Cu4HfTe4 (I-42m)

Cu4HfTe4 was derived from Cu4TiS4 (I-42m) by replacing S by Te, then replacing Ti by Hf.

Method
r2SCAN: meta-GGA DFT (our DFT code), gave the structure
HSE06: hybrid DFT (VASP), at the r2SCAN geometry
PBEsol: plane-wave DFT (our DFT code), relaxed for itself
r2SCAN+SOC: meta-GGA DFT (our DFT code), relaxed for itself

Computing times, on virtual CPUs of a shared AMD EPYC server
Method | k-points | One run
r2SCAN (our DFT code) | 7×7×7 | 2.4 min on 1 CPU
PBEsol (our DFT code) | 7×7×7 | 92 s on 1 CPU
r2SCAN+SOC (our DFT code) | 7×7×7 | 96 s on 4 CPUs
B3PW91 (VASP) | 3×3×3 | not given
HSE06 (VASP) | 4×4×4 | not given
One run is the wall time to compute the 9-atom cell from scratch, at fixed geometry with those k-points, plus any analysis of its bands, orbitals and charges, which differs between methods. Semilocal runs correct the energies, forces and stresses of B3PW91 (VASP) for a coarse k-mesh, and a single run's time leaves them out.

Structure
The crystal is tetragonal (I-42m). Its primitive cell in JSON:
{"lattice_angstrom": [[-3.0061, 3.0061, 6.1411], [3.0061, -3.0061, 6.1411], [3.0061, 3.0061, -6.1411]], "species": ["Te", "Te", "Te", "Te", "Hf", "Cu", "Cu", "Cu", "Cu"], "fractional": [[0.8643, 0.3906, 0.0], [0.6094, 0.6094, 0.4737], [0.3906, 0.8643, 0.0], [0.1357, 0.1357, 0.5263], [0.0, 0.0, 0.0], [0.0, 0.5, 0.5], [0.5, 0.0, 0.5], [0.2326, 0.2326, 0.0], [0.7674, 0.7674, 0.0]]}

Stability
At 0 K, r2SCAN finds no imaginary vibration at the zone centre.

Properties
Property | r2SCAN | HSE06 | PBEsol | r2SCAN+SOC
Band gap (eV) | 1.43 | 2.09 | 1.15 | 1.34
Formation energy (eV/atom) | −0.358 | n/a | −0.256 | −0.351
Volume per atom (Å³) | 24.66 | n/a | 23.79 | 24.66
Bulk modulus (GPa) | n/a | n/a | 62 | n/a
Harmonic-mean electron mass (m_e) | 0.633 | n/a | 0.484 | 0.768
Harmonic-mean hole mass (m_e) | 0.55 | n/a | 0.49 | 0.55

In r2SCAN the gap is indirect; the valence edge is mainly Cu d, Te p and Hf d.